Computed properties of MoWIr2O8 (P-1)

MoWIr2O8 was built from WIrO4 (P21/c; itself made from IrO2 by substitution) by replacing 50% of the W by Mo in an ordered pattern.

How was it computed?
PBEsol: plane-wave DFT (VASP), gave the structure
PET-OMat-S: machine-learned potential, relaxed for itself
TPSS: meta-GGA DFT (VASP), at the PBEsol geometry

Computing times, on virtual CPUs of a shared server
Method | k-points | One run
PBEsol (VASP) | 7×8×7 | 4 min on 16 CPUs
TPSS (VASP) | 7×8×7 | 12 min on 16 CPUs
PET-OMat-S | n/a | under 1 s on 1 CPU
One run is the wall time to compute the 12-atom cell from scratch, at fixed geometry with those k-points, plus any analysis of its bands, orbitals and charges, which differs between methods.

PBEsol often misses the gap of magnetic compounds like this one. The spins were started parallel, and another order may lie lower.

What does the calculation predict?
Property | Method and value
Formation energy (eV/atom) | PBEsol gives −1.417
Spin moment per atom (μB) | PBEsol gives 0.10, TPSS gives 0.11
Volume per atom (Å³) | PBEsol gives 11.03, PET-OMat-S gives 11.52
Bulk modulus (GPa) | PET-OMat-S gives 229

It has no band gap in PBEsol, and the states at the Fermi level are mainly W d and Mo d.

What is known of its stability?
At 0 K, PET-OMat-S finds no imaginary vibration in a supercell of 24 atoms. Its PBEsol energy of mixing from WIrO4 and MoIrO4 in the P21/c structure is −8 meV/atom.

Where are the atoms?
The crystal is triclinic (P-1). Its primitive cell in extended XYZ format, in Å:
12
Lattice="5.5608 0.0101 -0.1632 0.0083 4.6302 -0.0018 -2.0227 -0.0056 5.1987" pbc="T T T"
O 0.63 1.371 3.351
O 0.198 3.727 1.847
O -0.835 3.203 4.422
O 3.348 0.908 3.187
O 4.381 1.431 0.612
O 1.892 3.708 4.242
O 2.916 3.264 1.683
O 1.654 0.927 0.792
Mo 2.785 2.32 -0.083
W 1.769 0.002 2.518
Ir -1.007 2.312 2.598
Ir 0 0 0